Relaxed structures: TiNbCo8Al2

One point defect at a time was put into TiNbCo8Al2: Ti-on-Al antisite (next to 3 Al, 12 Co and 1 Ti); Co-on-Al antisite (next to 3 Al, 12 Co and 1 Ti); Al-on-Co antisite (site 4 of 4). The perfect cell has 36 atoms. Its lattice was held, and the atoms relaxed.

TiNbCo8Al2 (P3m1), spin-polarized, relaxed in r2SCAN (doubtful):
{"group": "P3m1", "cell": {"a": 4.723, "c": 7.647}, "sites": [["Al", "1b", "1/3", "2/3", 0.5558], ["Al", "1c", "2/3", "1/3", 0.4459], ["Co", "1a", 0, 0, 0.4992], ["Co", "1a", 0, 0, 0.9998], ["Co", "3d", 0.1716, 0.3433, 0.2525], ["Co", "3d", 0.342, 0.171, 0.748], ["Nb", "1c", "2/3", "1/3", 0.0755], ["Ti", "1b", "1/3", "2/3", 0.9223]]}

TiNbCo8Al2 (P3m1), spin-polarized, relaxed in PBEsol:
{"group": "P3m1", "cell": {"a": 4.645, "c": 7.543}, "sites": [["Al", "1b", "1/3", "2/3", 0.556], ["Al", "1c", "2/3", "1/3", 0.4472], ["Co", "1a", 0, 0, 0.4999], ["Co", "1a", 0, 0, 0.9994], ["Co", "3d", 0.1697, 0.3394, 0.2505], ["Co", "3d", 0.339, 0.1695, 0.7492], ["Nb", "1c", "2/3", "1/3", 0.0805], ["Ti", "1b", "1/3", "2/3", 0.9178]]}

A neutral Ti-on-Al antisite (next to 3 Al, 12 Co and 1 Ti) in TiNbCo8Al2 (P3m1), 36-atom cell, spin-polarized, relaxed in r2SCAN (doubtful):
{"group": "P31m", "cell": {"a": 8.18, "c": 7.647}, "sites": [["Al", "2b", "1/3", "2/3", 0.4439], ["Al", "3c", 0, 0.3352, 0.5541], ["Co", "3c", 0, 0.4955, 0.2521], ["Co", "3c", 0, 0.6668, 0.5014], ["Co", "3c", 0, 0.6675, 0.0028], ["Co", "3c", 0, 0.8377, 0.7483], ["Co", "6d", 0.163, 0.334, 0.2517], ["Co", "6d", 0.1714, 0.6665, 0.7481], ["Nb", "3c", 0, 0.3346, 0.926], ["Ti", "1a", 0, 0, 0.0669], ["Ti", "1a", 0, 0, 0.4408], ["Ti", "2b", "1/3", "2/3", 0.0756]]}

A neutral Ti-on-Al antisite (next to 3 Al, 12 Co and 1 Ti) in TiNbCo8Al2 (P3m1), 36-atom cell, spin-polarized, relaxed in PBEsol:
{"group": "P31m", "cell": {"a": 8.045, "c": 7.543}, "sites": [["Al", "2b", "1/3", "2/3", 0.4425], ["Al", "3c", 0, 0.3344, 0.5525], ["Co", "3c", 0, 0.4966, 0.2527], ["Co", "3c", 0, 0.6633, 0.002], ["Co", "3c", 0, 0.6673, 0.5008], ["Co", "3c", 0, 0.8356, 0.751], ["Co", "6d", 0.1641, 0.3333, 0.2499], ["Co", "6d", 0.1693, 0.6659, 0.7492], ["Nb", "3c", 0, 0.332, 0.9193], ["Ti", "1a", 0, 0, 0.0799], ["Ti", "1a", 0, 0, 0.4462], ["Ti", "2b", "1/3", "2/3", 0.0796]]}

A neutral Co-on-Al antisite (next to 3 Al, 12 Co and 1 Ti) in TiNbCo8Al2 (P3m1), 36-atom cell, spin-polarized, relaxed in r2SCAN (doubtful):
{"group": "P31m", "cell": {"a": 8.18, "c": 7.647}, "sites": [["Al", "2b", "1/3", "2/3", 0.4446], ["Al", "3c", 0, 0.3167, 0.5496], ["Co", "1a", 0, 0, 0.4358], ["Co", "3c", 0, 0.4942, 0.2532], ["Co", "3c", 0, 0.6633, 0.5022], ["Co", "3c", 0, 0.6669, 0.0006], ["Co", "3c", 0, 0.839, 0.7476], ["Co", "6d", 0.1636, 0.3342, 0.2519], ["Co", "6d", 0.1706, 0.6644, 0.7481], ["Nb", "3c", 0, 0.3282, 0.9237], ["Ti", "1a", 0, 0, 0.0958], ["Ti", "2b", "1/3", "2/3", 0.074]]}

A neutral Co-on-Al antisite (next to 3 Al, 12 Co and 1 Ti) in TiNbCo8Al2 (P3m1), 36-atom cell, spin-polarized, relaxed in PBEsol:
{"group": "P31m", "cell": {"a": 8.045, "c": 7.543}, "sites": [["Al", "2b", "1/3", "2/3", 0.4448], ["Al", "3c", 0, 0.3146, 0.549], ["Co", "1a", 0, 0, 0.4334], ["Co", "3c", 0, 0.4959, 0.2534], ["Co", "3c", 0, 0.6639, 0.0011], ["Co", "3c", 0, 0.6667, 0.501], ["Co", "3c", 0, 0.8368, 0.7516], ["Co", "6d", 0.1643, 0.3335, 0.2503], ["Co", "6d", 0.1699, 0.6666, 0.7485], ["Nb", "3c", 0, 0.3315, 0.9195], ["Ti", "1a", 0, 0, 0.0966], ["Ti", "2b", "1/3", "2/3", 0.0803]]}

A neutral Al-on-Co antisite (site 4 of 4) in TiNbCo8Al2 (P3m1), 36-atom cell, spin-polarized, relaxed in r2SCAN (doubtful):
36
Lattice="0 0 7.6475 0 8.1801 0 -7.0842 -4.09 0" pbc="T T T"
Co -4.701 -0.006 0
Co -0.009 -0.005 0.02
Co -2.355 4.112 0
Nb -4.726 -2.728 0.55
Nb -2.334 1.341 0.59
Nb -0.006 5.489 0.59
Co -7.068 -2.685 1.943
Co -5.941 -0.69 1.929
Co -3.501 -0.702 1.935
Co -1.209 -0.698 1.901
Co -4.719 1.401 1.935
Co -5.859 3.401 1.943
Co -3.568 3.38 1.929
Co -1.146 3.393 1.935
Co -2.358 5.499 1.935
Al -4.69 -2.708 3.364
Al -7.082 1.373 3.418
Al -2.352 1.36 3.418
Co -4.72 0.003 3.821
Co -0.046 -0.027 3.8
Co -2.357 4.091 3.821
Al -2.377 -1.373 4.248
Al -4.715 2.692 4.252
Al -0.026 2.751 4.252
Al -5.906 -3.41 5.736
Co -4.731 -1.403 5.7
Co -5.952 0.687 5.725
Co -3.524 0.675 5.734
Co -1.225 0.705 5.704
Co -2.381 2.682 5.725
Co -3.58 4.784 5.7
Co -1.177 4.791 5.734
Co -0.002 6.767 5.704
Ti -2.341 -1.351 7.037
Ti -4.656 2.678 7.078
Ti -0.009 2.809 7.078

A neutral Al-on-Co antisite (site 4 of 4) in TiNbCo8Al2 (P3m1), 36-atom cell, spin-polarized, relaxed in PBEsol:
36
Lattice="0 0 7.5428 0 8.0447 0 -6.9669 -4.0223 0" pbc="T T T"
Co -0.018 -0.01 0.019
Nb -4.651 -2.685 0.604
Nb -2.31 1.338 0.619
Nb -6.963 1.353 0.619
Co -6.966 -2.655 1.904
Co -5.822 -0.68 1.893
Co -3.461 -0.68 1.9
Co -1.188 -0.686 1.873
Co -4.638 1.367 1.878
Co -5.782 3.339 1.904
Co -3.5 3.343 1.893
Co -1.135 3.345 1.878
Co -2.319 5.388 1.9
Al -4.601 -2.657 3.326
Al -6.957 1.349 3.376
Al -2.31 1.345 3.376
Co -4.643 0.024 3.765
Co -0.063 -0.036 3.76
Co -2.301 4.012 3.765
Al -2.339 -1.35 4.198
Al -4.602 2.64 4.183
Al -0.014 2.739 4.183
Co -4.65 -1.357 5.627
Co -3.464 0.665 5.646
Co -1.199 0.685 5.643
Co -3.5 4.697 5.627
Co -1.156 4.713 5.646
Co -0.007 6.664 5.643
Al -5.795 -3.346 5.659
Co -5.829 0.677 5.67
Co -2.328 2.658 5.67
Ti -2.332 -1.347 6.928
Ti -4.588 2.598 6.943
Ti -0.044 2.772 6.943
Co -4.632 -0.016 7.541
Co -2.33 4.041 7.541
